Crystal record: Rh2CuAl4 (P4/mmm)

Rh2CuAl4 was modelled from Pd2CuAl4 (P4/mmm) by replacing Pd by Rh.

How was it computed?
We optimised the atoms and lattice with plane-wave r2SCAN in our DFT code, keeping the symmetry. For comparison we relaxed it with PBEsol (our DFT code) and the machine-learned potential PET-MAD-S 1.6.

Computing times, on virtual CPUs of a shared AMD EPYC server
Method | k-points | One run
r2SCAN (our DFT code) | 9×9×6 | 41 s on 1 CPU
PBEsol (our DFT code) | 9×9×6 | 30 s on 1 CPU
MS2 (GPAW) | 9×9×6 | not given
OFR2 (VASP) | 9×9×6 | not given
HSE06 (our DFT code) | 7×7×5 | 60 s on 2 CPUs
HSE12 (our DFT code) | 7×7×5 | 69 s on 2 CPUs
PET-MAD-S 1.6 | n/a | under 1 s on 1 CPU
One run is the wall time to compute the 7-atom cell from scratch, at fixed geometry with those k-points, plus any analysis of its bands, orbitals and charges, which differs between methods.

The resistivity is only the part that phonons cause in a perfect, ordered crystal, by the Boltzmann equation with harmonic phonons and no thermal expansion. In tests, half of 74 compounds measured 1.1 to 2 times r2SCAN's value, or 1.2 to 2.1 times PBEsol's, in part from their defects. A quarter measured more, carbides often several times as much, and a few about a third less than was computed. The mean over directions is the inverse of the mean conductivity, and is near a polycrystal's value.

Where are the atoms?
The crystal is tetragonal (P4/mmm). Its primitive cell in extended XYZ format, in Å:
7
Lattice="4.1651 0 0 0 4.1651 0 0 0 5.8873" pbc="T T T"
Al 0 2.083 1.412
Al 0 2.083 4.475
Al 2.083 0 1.412
Al 2.083 0 4.475
Cu 0 0 2.944
Rh 0 0 0
Rh 2.083 2.083 2.944

What does the calculation predict?
Formation energy (eV/atom): r2SCAN gives −0.703, PBEsol gives −0.646, PET-MAD-S 1.6 gives −0.710
Volume per atom (Å³): r2SCAN gives 14.59, PBEsol gives 14.51, PET-MAD-S 1.6 gives 14.59
Resistivity from phonons at 300 K (mean over directions), in μΩ cm: r2SCAN gives 13.45, PBEsol gives 13.65
Bulk modulus (GPa): PBEsol gives 153, PET-MAD-S 1.6 gives 139

It has no band gap in r2SCAN, and the states at the Fermi level are mainly Al p and Rh d. It has none in HSE06 or HSE12 either.

What is known of its stability?
At 0 K, r2SCAN finds no imaginary vibration in a supercell of 126 atoms.